Relaxed structures: ZrGeO4

In ZrGeO4, every Ge atom was replaced by Si or Hf. Each began in the structure of ZrGeO4, and the atoms and the lattice relaxed within its symmetry.

ZrHfO4 (Cmmm), held on the lattice of ZrGeO4, relaxed in PBEsol (VASP):
{"group": "Cmmm", "cell": {"a": 6.537, "b": 6.678, "c": 3.06}, "sites": [["Hf", "2d", 0, 0, 0.5], ["O", "4h", 0.1984, 0.5, 0.5], ["O", "4i", 0, 0.1968, 0], ["Zr", "2b", 0, 0.5, 0]]}
